Crystal record: HfSnS2Te2 (P2/m)

This crystal was derived from HfPtS2Te2 (P2/m; itself made from HfS2 by substitution) by replacing Pt by Sn.

The geometry is from PBE+D3(BJ) (420 eV cutoff) under symmetry constraints.

Computing times, on virtual CPUs of a shared Intel Xeon (Granite Rapids) server
Method | k-points | One run
PBE+D3(BJ) | 6×10×6 | 3.8 min on 1 CPU
One run is the wall time to compute the 6-atom cell from scratch, at fixed geometry with those k-points, plus any analysis of its bands, orbitals and charges, which differs between methods.

The density of states is a broadened average over interpolated bands, and can be 20% or more from the value at the Fermi level itself. The formation energy's elemental references include the S8 molecule.

{"space_group": "P2/m (No. 10)", "abc_angstrom": [6.313, 3.766, 6.687], "angles": [90, 94.35, 90], "sites": [["S", "2n", 0.2191, 0.5, 0.1997], ["Te", "2m", 0.3017, 0, 0.6864], ["Hf", "1f", 0, 0.5, 0.5], ["Sn", "1a", 0, 0, 0]]}

Property | PBE+D3(BJ)
Formation energy (eV/atom) | −0.698
Volume per atom (Å³) | 26.42
Density of states at E_F (states/eV per atom) | 0.23

It has no band gap in PBE+D3(BJ), and the states at the Fermi level are mainly Te p, Hf d and S p.